Relaxed structures: PtCu6

Films of PtCu6 were cut with (001) or (101) faces. Each has the bulk's composition, and bare surfaces. Indices refer to the conventional cell of the ordered crystal (I4/mmm). On the tetragonal axes of the simpler crystal in which Cu and Pt aren't told apart, (001) is of the type {001} and (101) is of the type {701}. The in-plane lattice was held at the bulk's, and all atoms relaxed.

The (001) surface of PtCu6 (I4/mmm), 11.4 Å film, relaxed in r2SCAN:
7
Lattice="2.7269 0 0 0 2.7269 0 0 0 22.8662" pbc="T T F"
Cu 1.363 1.363 6.559
Cu 0 0 8.061
Cu 1.363 1.363 9.65
Pt 0 0 11.433
Cu 1.363 1.363 13.216
Cu 0 0 14.806
Cu 1.363 1.363 16.308

The (001) surface of PtCu6 (I4/mmm), 11.4 Å film, relaxed in PBEsol:
7
Lattice="2.7004 0 0 0 2.7004 0 0 0 22.8662" pbc="T T F"
Cu 1.35 1.35 6.517
Cu 0 0 8.04
Cu 1.35 1.35 9.644
Pt 0 0 11.433
Cu 1.35 1.35 13.222
Cu 0 0 14.826
Cu 1.35 1.35 16.349

The (101) surface of PtCu6 (I4/mmm), 8.0 Å film, relaxed in r2SCAN:
21
Lattice="2.7269 0 0 -1.3635 11.4355 0 0 0 20.6273" pbc="T T F"
Cu 0 2.02 6.514
Cu 0 4.678 6.828
Cu 0 7.813 7.283
Pt 1.363 0.144 7.606
Cu 1.363 3.164 8.136
Cu 1.363 6.057 8.323
Cu 1.363 9.519 8.513
Cu 0 1.513 9.342
Cu 0 4.448 9.694
Cu 0 7.709 9.701
Pt 0 10.965 10.314
Cu 1.363 2.785 10.927
Cu 1.363 6.046 10.934
Cu 1.363 8.981 11.286
Cu 0 0.975 12.114
Cu 0 4.436 12.304
Cu 0 7.33 12.491
Pt 0 10.35 13.021
Cu 1.363 2.681 13.345
Cu 1.363 5.816 13.799
Cu 1.363 8.474 14.113

The (101) surface of PtCu6 (I4/mmm), 8.0 Å film, relaxed in PBEsol:
21
Lattice="2.7004 0 0 -1.3502 11.5254 0 0 0 20.6273" pbc="T T F"
Cu 0 1.995 6.57
Cu 0 4.682 6.889
Cu 0 7.899 7.318
Pt 1.35 0.099 7.626
Cu 1.35 3.159 8.18
Cu 1.35 6.127 8.333
Cu 1.35 9.581 8.555
Cu 0 1.494 9.343
Cu 0 4.503 9.681
Cu 0 7.757 9.733
Pt 0 11.051 10.314
Cu 1.35 2.819 10.895
Cu 1.35 6.073 10.946
Cu 1.35 9.083 11.284
Cu 0 0.995 12.073
Cu 0 4.449 12.294
Cu 0 7.417 12.448
Pt 0 10.478 13.001
Cu 1.35 2.677 13.309
Cu 1.35 5.895 13.738
Cu 1.35 8.581 14.057
